Relaxed structures: CdSn5O6

In CdSn5O6, every O atom was replaced by S or Se. Each began in the structure of CdSn5O6, and the atoms and the lattice relaxed within its symmetry.

CdSn5O6 (Pm), unstable to distortion according to a learned potential, relaxed in rVV10:
{"group": "Pm", "cell": {"a": 5.935, "b": 3.447, "c": 10.934, "beta": 99.78}, "sites": [["Cd", "1b", 0.8022, 0.5, 0.2839], ["O", "1a", 0.8368, 0, 0.4119], ["O", "1a", 0.8509, 0, 0.7594], ["O", "1a", 0.9008, 0, 0.1054], ["O", "1b", 0.0899, 0.5, 0.6093], ["O", "1b", 0.1281, 0.5, 0.9428], ["O", "1b", 0.1937, 0.5, 0.2796], ["Sn", "1a", 0.1927, 0, 0.5], ["Sn", "1a", 0.2156, 0, 0.829], ["Sn", "1a", 0.2701, 0, 0.1753], ["Sn", "1b", 0.7373, 0.5, 0.63], ["Sn", "1b", 0.7818, 0.5, 0.9733]]}
